Relaxed structures: ZrTiO4

In ZrTiO4, one Zr atom in 4 was replaced by Er or Hf. All runs used one cell of 24 atoms, in which the atoms and the lattice relaxed.

Hf substituting for Zr in ZrTiO4 (Pnc2), 1 in 4, relaxed in PBEsol (VASP):
24
Lattice="-5.0058 4.7863 0 5.0169 4.7979 0 -0.0055 -4.7921 -5.6064" pbc="T T T"
O 1.677 -1.168 -4.995
O -1.689 1.169 -4.987
O 3.335 1.174 -4.995
O 1.694 3.623 -4.987
Zr 0 0.01 -4.553
Zr 0.005 4.782 -4.553
Ti -2.507 2.391 -3.852
Ti 2.513 2.401 -3.852
O -0.918 -1.403 -3.416
O -4.094 1.397 -3.416
O 0.935 1.401 -3.416
O -0.93 3.391 -3.416
O -1.675 1.216 -2.19
O -3.34 3.56 -2.18
O 1.681 3.576 -2.19
O -1.66 6.018 -2.18
Hf 0.008 7.188 -1.775
Zr 0.003 2.396 -1.744
Ti -2.5 4.789 -1.055
Ti 2.511 4.795 -1.047
O 0.927 0.997 -0.613
O -0.922 3.795 -0.613
O 4.099 3.783 -0.624
O 0.924 5.807 -0.624
